Relaxed structures: CoSi

In CoSi, one Si atom in 16 was replaced by Li, Fe or Zn. All runs used one cell of 32 atoms, in which the atoms and the lattice relaxed.

Li substituting for Si in CoSi (Pm-3m), 1 in 16, spin-polarized, relaxed in r2SCAN:
{"group": "Fm-3m", "cell": {"a": 11.008}, "sites": [["Co", "32f", 0.1241, 0.1241, 0.3759], ["Co", "32f", 0.1284, 0.1284, 0.1284], ["Li", "4a", 0, 0, 0], ["Si", "4b", 0, 0, 0.5], ["Si", "8c", 0.25, 0.25, 0.25], ["Si", "24d", 0, 0.25, 0.25], ["Si", "24e", 0, 0, 0.2447]]}

Li substituting for Si in CoSi (Pm-3m), 1 in 16, spin-polarized, relaxed in PBEsol:
{"group": "Fm-3m", "cell": {"a": 10.993}, "sites": [["Co", "32f", 0.1238, 0.1238, 0.3762], ["Co", "32f", 0.1293, 0.1293, 0.1293], ["Li", "4a", 0, 0, 0], ["Si", "4b", 0, 0, 0.5], ["Si", "8c", 0.25, 0.25, 0.25], ["Si", "24d", 0, 0.25, 0.25], ["Si", "24e", 0, 0, 0.244]]}

Li substituting for Si in CoSi (Pm-3m), 1 in 16, spin-polarized, relaxed in r2SCAN+rVV10:
{"group": "Fm-3m", "cell": {"a": 10.986}, "sites": [["Co", "32f", 0.1241, 0.1241, 0.3759], ["Co", "32f", 0.1283, 0.1283, 0.1283], ["Li", "4a", 0, 0, 0], ["Si", "4b", 0, 0, 0.5], ["Si", "8c", 0.25, 0.25, 0.25], ["Si", "24d", 0, 0.25, 0.25], ["Si", "24e", 0, 0, 0.2446]]}

Li substituting for Si in CoSi (Pm-3m), 1 in 16, spin-polarized, relaxed in HSE06:
{"group": "Fm-3m", "cell": {"a": 10.983}, "sites": [["Co", "32f", 0.1243, 0.1243, 0.3757], ["Co", "32f", 0.1283, 0.1283, 0.1283], ["Li", "4a", 0, 0, 0], ["Si", "4b", 0, 0, 0.5], ["Si", "8c", 0.25, 0.25, 0.25], ["Si", "24d", 0, 0.25, 0.25], ["Si", "24e", 0, 0, 0.2445]]}

Fe substituting for Si in CoSi (Pm-3m), 1 in 16, spin-polarized, relaxed in r2SCAN:
{"group": "Fm-3m", "cell": {"a": 11.068}, "sites": [["Co", "32f", 0.1246, 0.1246, 0.3754], ["Co", "32f", 0.1269, 0.1269, 0.1269], ["Fe", "4a", 0, 0, 0], ["Si", "4b", 0, 0, 0.5], ["Si", "8c", 0.25, 0.25, 0.25], ["Si", "24d", 0, 0.25, 0.25], ["Si", "24e", 0, 0, 0.248]]}

Fe substituting for Si in CoSi (Pm-3m), 1 in 16, spin-polarized, relaxed in PBEsol:
{"group": "Fm-3m", "cell": {"a": 11.017}, "sites": [["Co", "32f", 0.1242, 0.1242, 0.3758], ["Co", "32f", 0.1285, 0.1285, 0.1285], ["Fe", "4a", 0, 0, 0], ["Si", "4b", 0, 0, 0.5], ["Si", "8c", 0.25, 0.25, 0.25], ["Si", "24d", 0, 0.25, 0.25], ["Si", "24e", 0, 0, 0.246]]}

Fe substituting for Si in CoSi (Pm-3m), 1 in 16, spin-polarized, relaxed in r2SCAN+rVV10:
{"group": "Fm-3m", "cell": {"a": 11.046}, "sites": [["Co", "32f", 0.1246, 0.1246, 0.3754], ["Co", "32f", 0.1269, 0.1269, 0.1269], ["Fe", "4a", 0, 0, 0], ["Si", "4b", 0, 0, 0.5], ["Si", "8c", 0.25, 0.25, 0.25], ["Si", "24d", 0, 0.25, 0.25], ["Si", "24e", 0, 0, 0.248]]}

Fe substituting for Si in CoSi (Pm-3m), 1 in 16, spin-polarized, relaxed in HSE06:
{"group": "Fm-3m", "cell": {"a": 11.055}, "sites": [["Co", "32f", 0.1247, 0.1247, 0.3753], ["Co", "32f", 0.1267, 0.1267, 0.1267], ["Fe", "4a", 0, 0, 0], ["Si", "4b", 0, 0, 0.5], ["Si", "8c", 0.25, 0.25, 0.25], ["Si", "24d", 0, 0.25, 0.25], ["Si", "24e", 0, 0, 0.2485]]}

Zn substituting for Si in CoSi (Pm-3m), 1 in 16, spin-polarized, relaxed in r2SCAN:
{"group": "Fm-3m", "cell": {"a": 11.046}, "sites": [["Co", "32f", 0.1243, 0.1243, 0.3757], ["Co", "32f", 0.1286, 0.1286, 0.1286], ["Si", "4b", 0, 0, 0.5], ["Si", "8c", 0.25, 0.25, 0.25], ["Si", "24d", 0, 0.25, 0.25], ["Si", "24e", 0, 0, 0.2478], ["Zn", "4a", 0, 0, 0]]}

Zn substituting for Si in CoSi (Pm-3m), 1 in 16, spin-polarized, relaxed in PBEsol:
{"group": "Fm-3m", "cell": {"a": 11.023}, "sites": [["Co", "32f", 0.1238, 0.1238, 0.3762], ["Co", "32f", 0.1298, 0.1298, 0.1298], ["Si", "4b", 0, 0, 0.5], ["Si", "8c", 0.25, 0.25, 0.25], ["Si", "24d", 0, 0.25, 0.25], ["Si", "24e", 0, 0, 0.2468], ["Zn", "4a", 0, 0, 0]]}

Zn substituting for Si in CoSi (Pm-3m), 1 in 16, spin-polarized, relaxed in r2SCAN+rVV10:
{"group": "Fm-3m", "cell": {"a": 11.024}, "sites": [["Co", "32f", 0.1243, 0.1243, 0.3757], ["Co", "32f", 0.1285, 0.1285, 0.1285], ["Si", "4b", 0, 0, 0.5], ["Si", "8c", 0.25, 0.25, 0.25], ["Si", "24d", 0, 0.25, 0.25], ["Si", "24e", 0, 0, 0.2477], ["Zn", "4a", 0, 0, 0]]}

Zn substituting for Si in CoSi (Pm-3m), 1 in 16, spin-polarized, relaxed in HSE06:
{"group": "Fm-3m", "cell": {"a": 11.029}, "sites": [["Co", "32f", 0.1243, 0.1243, 0.3757], ["Co", "32f", 0.1287, 0.1287, 0.1287], ["Si", "4b", 0, 0, 0.5], ["Si", "8c", 0.25, 0.25, 0.25], ["Si", "24d", 0, 0.25, 0.25], ["Si", "24e", 0, 0, 0.2477], ["Zn", "4a", 0, 0, 0]]}
